FePt6Cd (P4/mmm)

This crystal was derived from FeNi6Zn (P4/mmm) by replacing Ni by Pt, then replacing Zn by Cd.

How was it computed?
We optimised the atoms and lattice with plane-wave PBEsol in VASP, keeping the symmetry. We then ran r2SCAN+SOC (VASP) on the result.

Computing times, on virtual CPUs of a shared Intel Xeon server
Method | k-points | One run
PBEsol (VASP) | 10×10×5 | not given
r2SCAN+SOC (VASP) | 10×10×5 | not given
rMS-RPBEl (VASP) | 10×10×5 | not given
rSCAN (VASP) | 10×10×5 | not given
PBEsol+DMFT (w2dynamics) | 10×10×6 | 7.4 min on 8 CPUs
One run is the wall time to compute the 8-atom cell from scratch, at fixed geometry with those k-points, plus any analysis of its bands, orbitals and charges, which differs between methods. DMFT's k-points and times are for primitive cells, which can have fewer atoms, and one run covers its bands and all the iterations of its loop.

In a related crystal, the magnetocrystalline anisotropy (positive for an easy axis) still moved with levels on about a quarter more k-points along each axis than its usual fine mesh. The anisotropy is the energy with the spins across an axis, as a mean over such directions, less that with them along it. Here that axis is the crystal's main axis of symmetry. It is the spin-orbit part alone, with no dipolar or shape energy, for a perfectly ordered crystal at 0 K, from the magnetic force theorem on a finer k-mesh than the one listed (in the first method, 17×17×8). In tests on 17 metals, PBEsol gave the measured sign for 16, but came within a factor of two for only 10. Bulk FePt6Cd was computed with parallel spins. At its relaxed geometry under PBEsol, the lower of two antiparallel starts ends about 60 meV per magnetic atom higher, and no other order was tried.

Where are the atoms?
The crystal is tetragonal (P4/mmm). Its primitive cell in extended XYZ format, in Å:
8
Lattice="3.9191 0 0 0 3.9191 0 0 0 7.8261" pbc="T T T"
Fe 0 0 0
Pt 1.96 1.96 0
Pt 1.96 1.96 3.913
Pt 0 1.96 1.856
Pt 0 1.96 5.97
Pt 1.96 0 1.856
Pt 1.96 0 5.97
Cd 0 0 3.913

What does the calculation predict?
Formation energy (eV/atom): PBEsol gives −0.195
Spin moment per atom (μB): PBEsol gives 0.52, r2SCAN+SOC gives 0.56
Volume per atom (Å³): PBEsol gives 15.03
Magnetocrystalline anisotropy (positive for an easy axis), in meV/atom: PBEsol gives −0.005

It has no band gap in PBEsol, and the states at the Fermi level are mainly Pt d. Dynamical mean-field theory (PBEsol+DMFT in w2dynamics; U = 6.6 eV and J = 0.82 eV on Fe d) describes the paramagnet at 600 K. Such results depend on U and J. The paramagnet is a bad metal, in which d electrons of Fe scatter too strongly to form quasiparticles, so it has no mass enhancement. It has unscreened d moments of up to 2.8 μB.

What is known of its stability?
At 0 K, the machine-learned potential SevenNet-l3i5 finds no imaginary vibration in a supercell of 32 atoms.